Relaxed structures: Co2GeSi

Shear strain was applied to Co2GeSi between [010] and [001]. The strain is the decrease of the right angle between them, in hundredths of a radian. Only the atoms relaxed in the strained cells.

Co2GeSi (P21), +0.75% shear strain between [010] and [001], relaxed in PBEsol (VASP):
8
Lattice="-0.0168 -4.486 0 -4.4761 -0.0168 0 0.0002 0.0415 -4.4746" pbc="T T T"
Co -1.603 -0.48 -3.858
Si -0.722 -2.604 -3.776
Ge -3.776 -0.408 -2.951
Co -2.878 -2.689 -2.894
Co -0.635 -1.772 -1.584
Ge -1.55 -4.056 -1.521
Si -2.956 -1.853 -0.697
Co -3.851 -3.983 -0.618

Co2GeSi (P21), +1.5% shear strain between [010] and [001], relaxed in PBEsol (VASP):
8
Lattice="-0.0336 -4.486 0 -4.4761 -0.0336 0 0.0003 0.0415 -4.4746" pbc="T T T"
Co -1.606 -0.485 -3.858
Si -0.732 -2.607 -3.776
Co -2.889 -2.702 -2.895
Ge -3.778 -0.422 -2.95
Co -0.641 -1.776 -1.585
Ge -1.565 -4.062 -1.52
Si -2.963 -1.863 -0.697
Co -3.864 -3.996 -0.618

Co2GeSi (P21), +2.25% shear strain between [010] and [001], relaxed in PBEsol (VASP):
8
Lattice="-0.0505 -4.486 0 -4.4761 -0.0504 0 0.0005 0.0415 -4.4746" pbc="T T T"
Co -1.609 -0.489 -3.858
Si -0.742 -2.609 -3.775
Co -2.9 -2.714 -2.897
Ge -3.78 -0.436 -2.948
Co -0.648 -1.78 -1.587
Ge -1.579 -4.067 -1.519
Si -2.97 -1.874 -0.696
Co -3.877 -4.01 -0.618
